Relaxed structures: ScAlN2

In ScAlN2, one N atom in 12 (site 3 of 6) was replaced by Si or P. All runs used one cell of 24 atoms, in which the atoms and the lattice relaxed.

ScAlN2 (Pm), relaxed in r2SCAN:
{"group": "Pm", "cell": {"a": 5.259, "b": 3.034, "c": 7.407, "beta": 90.12}, "sites": [["Al", "1a", 0.3385, 0, 0.3329], ["Al", "1a", 0.6671, 0, 0.6632], ["Al", "1b", 0.83, 0.5, 0.339], ["N", "1a", 0.3399, 0, 0.8279], ["N", "1a", 0.6657, 0, 0.1834], ["N", "1a", 0.9871, 0, 0.4881], ["N", "1b", 0.1676, 0.5, 0.1849], ["N", "1b", 0.5137, 0.5, 0.4941], ["N", "1b", 0.8243, 0.5, 0.8228], ["Sc", "1a", 0.9986, 0, 0.0044], ["Sc", "1b", 0.1669, 0.5, 0.6547], ["Sc", "1b", 0.5006, 0.5, 0.0046]]}

Si substituting for N (site 3 of 6) in ScAlN2 (Pm), 1 in 12, relaxed in r2SCAN:
24
Lattice="-5.2941 3.1832 -0.0726 5.2941 3.1832 0.0726 -0.1016 3.1832 -7.6632" pbc="T T T"
Sc 2.541 4.815 -7.565
Sc -0.026 6.366 -7.641
Sc 2.541 7.918 -7.565
Sc -0.128 3.183 -7.541
N 0.767 4.842 -6.336
N -1.853 6.366 -6.325
N 3.346 6.366 -6.338
N 0.767 7.891 -6.336
Al -0.987 5.044 -5.161
Al -3.469 6.366 -5.158
Al -0.987 7.688 -5.161
Al 1.815 6.366 -5.088
N -2.719 4.857 -4.06
Si -0.344 3.183 -3.999
N 2.575 4.693 -3.987
N -0.163 6.366 -3.891
Sc -4.358 4.715 -2.655
Sc 0.936 4.835 -2.582
Al -1.775 6.366 -2.559
Al -1.713 3.183 -2.143
N -3.456 3.183 -1.356
N -0.928 1.561 -1.285
N 1.83 3.183 -1.34
N -0.928 4.806 -1.285

Si substituting for N (site 3 of 6) in ScAlN2 (Pm), 1 in 12, relaxed in PBEsol:
24
Lattice="-5.2744 3.1553 -0.0458 5.2744 3.1553 0.0458 -0.063 3.1553 -7.6225" pbc="T T T"
Sc 0.006 6.311 -7.618
Sc -0.087 3.155 -7.534
Sc 2.571 4.775 -7.542
Sc 2.571 7.846 -7.542
N 0.813 4.788 -6.293
N -1.819 6.311 -6.299
N 3.398 6.311 -6.276
N 0.813 7.833 -6.293
Al -0.956 4.986 -5.162
Al -0.956 7.635 -5.162
Al -3.453 6.311 -5.142
Al 1.805 6.311 -5.059
Si -0.317 3.155 -3.96
N -2.659 4.825 -3.98
N 2.615 4.641 -3.934
N -0.099 6.311 -3.894
Sc -4.337 4.67 -2.605
Sc 0.938 4.796 -2.56
Al -1.787 6.311 -2.582
Al -1.731 3.155 -2.147
N -0.92 1.546 -1.269
N -3.458 3.155 -1.314
N 1.813 3.155 -1.323
N -0.92 4.765 -1.269

P substituting for N (site 3 of 6) in ScAlN2 (Pm), 1 in 12, relaxed in r2SCAN:
24
Lattice="-5.3436 3.1406 -0.0514 5.3436 3.1406 0.0514 -0.0724 3.1406 -7.5566" pbc="T T T"
Sc 2.595 4.743 -7.479
Sc 2.595 7.819 -7.479
Sc -0.095 3.141 -7.432
N 0.812 4.765 -6.236
N -1.851 6.281 -6.21
N 3.416 6.281 -6.233
N 0.812 7.798 -6.236
Al -1.02 4.91 -5.05
Al 1.779 6.281 -5.055
Al -1.02 7.653 -5.05
Al -3.462 6.281 -5.042
P -0.197 3.141 -3.923
N 2.648 4.644 -3.88
N -2.696 4.778 -3.931
N -0.125 6.281 -3.853
Sc -4.376 4.649 -2.605
Sc 0.968 4.773 -2.553
Al -1.771 6.281 -2.513
Al -1.788 3.141 -2.288
N -0.947 1.554 -1.307
N -3.488 3.141 -1.321
N 1.84 3.141 -1.303
N -0.947 4.727 -1.307
Sc 0.035 3.141 -0.001

P substituting for N (site 3 of 6) in ScAlN2 (Pm), 1 in 12, relaxed in PBEsol:
24
Lattice="-5.3293 3.1237 -0.0374 5.3293 3.1237 0.0374 -0.0528 3.1237 -7.5149" pbc="T T T"
Sc -0.073 3.124 -7.409
Sc 2.608 4.719 -7.445
Sc 2.608 7.776 -7.445
N 0.833 4.733 -6.199
N -1.832 6.247 -6.183
N 3.434 6.247 -6.195
N 0.833 7.762 -6.199
Al -0.998 4.874 -5.038
Al -3.45 6.247 -5.021
Al 1.768 6.247 -5.026
Al -0.998 7.621 -5.038
P -0.174 3.124 -3.895
N -2.659 4.749 -3.871
N 2.67 4.622 -3.834
N -0.087 6.247 -3.839
Sc -4.363 4.623 -2.571
Sc 0.966 4.748 -2.534
Al -1.772 6.247 -2.508
Al -1.809 3.124 -2.306
N -0.94 1.545 -1.29
N -3.495 3.124 -1.291
N 1.825 3.124 -1.289
N -0.94 4.703 -1.29
Sc 0.029 3.124 -0.017
